Relaxed structures: WMo7

Biaxial strain was applied to WMo7 in the (100) plane. Positive strain is tensile. Indices refer to the conventional cell of the ordered crystal (P2/m). On the cubic axes of the simpler crystal in which Mo and W aren't told apart, (100) is of the type {332}. The atoms and the rest of the lattice relaxed, so that the only stress is the imposed one.

WMo7 (P2/m), -0.8% biaxial strain in the (100) plane, relaxed in PBE (VASP):
{"group": "P2/m", "cell": {"a": 2.764, "b": 8.881, "c": 5.205, "beta": 99.94}, "sites": [["Mo", "1a", 0, 0, 0], ["Mo", "1b", 0, 0.5, 0], ["Mo", "1h", 0.5, 0.5, 0.5], ["Mo", "4o", 0.249, 0.2504, 0.75], ["W", "1g", 0.5, 0, 0.5]]}

WMo7 (P2/m), +0.8% biaxial strain in the (100) plane, relaxed in PBE (VASP):
{"group": "P2/m", "cell": {"a": 2.723, "b": 9.024, "c": 5.289, "beta": 100.12}, "sites": [["Mo", "1a", 0, 0, 0], ["Mo", "1b", 0, 0.5, 0], ["Mo", "1h", 0.5, 0.5, 0.5], ["Mo", "4o", 0.2489, 0.2503, 0.7499], ["W", "1g", 0.5, 0, 0.5]]}

WMo7 (P2/m), +1.6% biaxial strain in the (100) plane, relaxed in PBE (VASP):
{"group": "P2/m", "cell": {"a": 2.705, "b": 9.096, "c": 5.331, "beta": 100.24}, "sites": [["Mo", "1a", 0, 0, 0], ["Mo", "1b", 0, 0.5, 0], ["Mo", "1h", 0.5, 0.5, 0.5], ["Mo", "4o", 0.2488, 0.2502, 0.7498], ["W", "1g", 0.5, 0, 0.5]]}

WMo7 (P2/m), +1.6% biaxial strain in the (100) plane, other dimensions held, relaxed in PBE (VASP):
{"group": "P2/m", "cell": {"a": 2.744, "b": 9.096, "c": 5.331, "beta": 100.18}, "sites": [["Mo", "1a", 0, 0, 0], ["Mo", "1b", 0, 0.5, 0], ["Mo", "1h", 0.5, 0.5, 0.5], ["Mo", "4o", 0.2489, 0.2502, 0.7498], ["W", "1g", 0.5, 0, 0.5]]}
